Relaxed structures: AuCuAl4

In AuCuAl4, every Cu atom was replaced by Li, Ni, Pd or Ag. Each began in the structure of AuCuAl4, and the atoms and the lattice relaxed within its symmetry.

AuAgAl4 (Cccm), held on the lattice of AuCuAl4, relaxed in PBEsol (VASP):
{"group": "Cccm", "cell": {"a": 5.035, "b": 8.747, "c": 8.627}, "sites": [["Ag", "4b", 0, 0.5, 0.25], ["Al", "8k", 0.25, 0.25, 0.1499], ["Al", "8l", 0.2448, 0.1023, 0.5], ["Au", "4a", 0, 0, 0.25]]}
